Relaxed structures: Ga3AlP2As2

Films of Ga3AlP2As2 with (010) faces were cut to different thicknesses. Each has the bulk's composition, and bare surfaces. Indices refer to the conventional cell of the ordered crystal (Cm). On the hexagonal axes of the simpler crystal in which Al and Ga aren't told apart, (010) is of the type {11-20}. The in-plane lattice was held at the bulk's, and all atoms relaxed.

Ga3AlP2As2 (Cm), relaxed in PBEsol (Quantum ESPRESSO):
{"group": "Cm", "cell": {"a": 13.035, "b": 3.929, "c": 6.8, "beta": 100.05}, "sites": [["Al", "2a", 0.2541, 0, 0.7508], ["As", "2a", 0.187, 0.5, 0.5625], ["As", "2a", 0.1872, 0, 0.0621], ["Ga", "2a", 0.2536, 0.5, 0.2514], ["Ga", "2a", 0.4961, 0, 0.4983], ["Ga", "2a", 0.4964, 0.5, 0.9995], ["P", "2a", 0.4373, 0.5, 0.3126], ["P", "2a", 0.4382, 0, 0.8129]]}

The (010) surface of Ga3AlP2As2 (Cm), 3.9 Å film, relaxed in PBEsol (Quantum ESPRESSO):
16
Lattice="6.7997 0.0001 0 -2.274 12.8351 0 0 0 14.9644" pbc="T T F"
As 5.834 4.141 6.193
As 1.305 10.546 6.171
P 1.316 0.932 6.36
P 3.572 7.344 6.374
Al 0.953 3.061 7.242
Ga 5.486 6.32 7.216
Ga 3.221 9.484 7.228
Ga 0.948 12.721 7.197
Ga 4.358 3.066 7.737
Al -0.184 9.478 7.722
Ga 4.349 12.738 7.748
Ga 2.085 6.303 7.767
P 4.709 0.926 8.59
P 0.179 7.35 8.604
As 2.442 4.129 8.793
As 4.697 10.559 8.771

The (010) surface of Ga3AlP2As2 (Cm), 5.9 Å film, relaxed in PBEsol (Quantum ESPRESSO):
24
Lattice="6.7997 0.0001 0 -2.274 12.8351 0 0 0 16.9288" pbc="T T F"
As 5.616 3.998 6.205
As 1.094 10.421 6.215
P 1.141 0.789 6.339
P 3.396 7.21 6.343
Al 0.962 3.054 6.843
Ga 3.227 9.471 6.85
Ga 5.487 6.328 6.888
Ga 0.954 12.75 6.897
Ga 0.188 0.195 8.464
P 4.701 0.924 8.464
Ga 4.771 3.312 8.464
As 2.436 4.127 8.464
Ga 2.443 6.602 8.464
P 0.155 7.331 8.464
Al 0.225 9.729 8.464
As 4.702 10.554 8.464
Ga 5.487 6.328 10.041
Ga 0.954 12.75 10.032
Al 0.962 3.054 10.086
Ga 3.227 9.471 10.079
P 1.141 0.789 10.59
P 3.396 7.21 10.586
As 5.616 3.998 10.724
As 1.094 10.421 10.714

The (010) surface of Ga3AlP2As2 (Cm), 7.9 Å film, relaxed in PBEsol (Quantum ESPRESSO):
32
Lattice="6.7997 0.0001 0 -2.274 12.8351 0 0 0 18.8932" pbc="T T F"
As 5.62 4.004 6.149
As 1.11 10.429 6.141
P 1.133 0.783 6.371
P 3.395 7.207 6.371
Al 0.894 3.025 6.961
Ga 5.449 6.28 6.989
Ga 3.174 9.451 6.952
Ga 0.911 12.698 6.997
Ga 4.663 3.247 8.297
Al 0.14 9.669 8.279
Ga 0.105 0.133 8.396
Ga 2.371 6.55 8.397
P 4.644 0.885 8.503
As 2.375 4.09 8.545
P 0.108 7.303 8.498
As 4.65 10.509 8.537
As 1.238 10.508 10.348
P 1.245 0.885 10.396
As 5.787 4.091 10.356
P 3.507 7.303 10.391
Ga 3.508 0.133 10.496
Ga -1.032 6.55 10.497
Al 1.277 3.252 10.614
Ga 3.526 9.665 10.596
Ga 4.311 3.034 11.941
Ga 2.048 6.28 11.897
Al -0.243 9.443 11.932
Ga 4.312 12.698 11.904
P 4.532 0.79 12.522
P -0.004 7.201 12.523
As 4.483 10.421 12.744
As 2.247 4.011 12.752

The (010) surface of Ga3AlP2As2 (Cm), 9.8 Å film, relaxed in PBEsol (Quantum ESPRESSO):
40
Lattice="6.7997 0.0001 0 -2.274 12.8351 0 0 0 20.8576" pbc="T T F"
As 5.577 3.982 6.175
As 1.063 10.403 6.178
P 1.104 0.752 6.379
P 3.368 7.183 6.384
Al 0.872 3.004 6.904
Ga 3.149 9.432 6.91
Ga 5.427 6.267 6.986
Ga 0.888 12.683 6.994
Al 0.124 9.662 8.344
Ga 0.097 0.125 8.433
Ga 4.656 3.243 8.354
As 2.368 4.09 8.44
Ga 2.364 6.543 8.436
P 4.638 0.878 8.489
P 0.102 7.292 8.488
As 4.637 10.509 8.453
Ga 3.479 0.111 10.429
P 1.203 0.852 10.429
Al 1.235 3.222 10.429
As 5.731 4.057 10.429
Ga -1.061 6.53 10.429
P 3.466 7.27 10.429
Ga 3.484 9.635 10.429
As 1.184 10.472 10.429
Ga 0.097 0.125 12.424
P 4.638 0.878 12.368
As 2.368 4.09 12.418
Ga 2.364 6.543 12.422
P 0.102 7.292 12.37
As 4.637 10.509 12.405
Ga 4.656 3.243 12.503
Al 0.124 9.662 12.513
Ga 5.427 6.267 13.872
Ga 3.149 9.432 13.948
Ga 0.888 12.683 13.864
Al 0.872 3.004 13.954
P 1.104 0.752 14.478
P 3.368 7.183 14.473
As 5.577 3.982 14.682
As 1.063 10.403 14.68
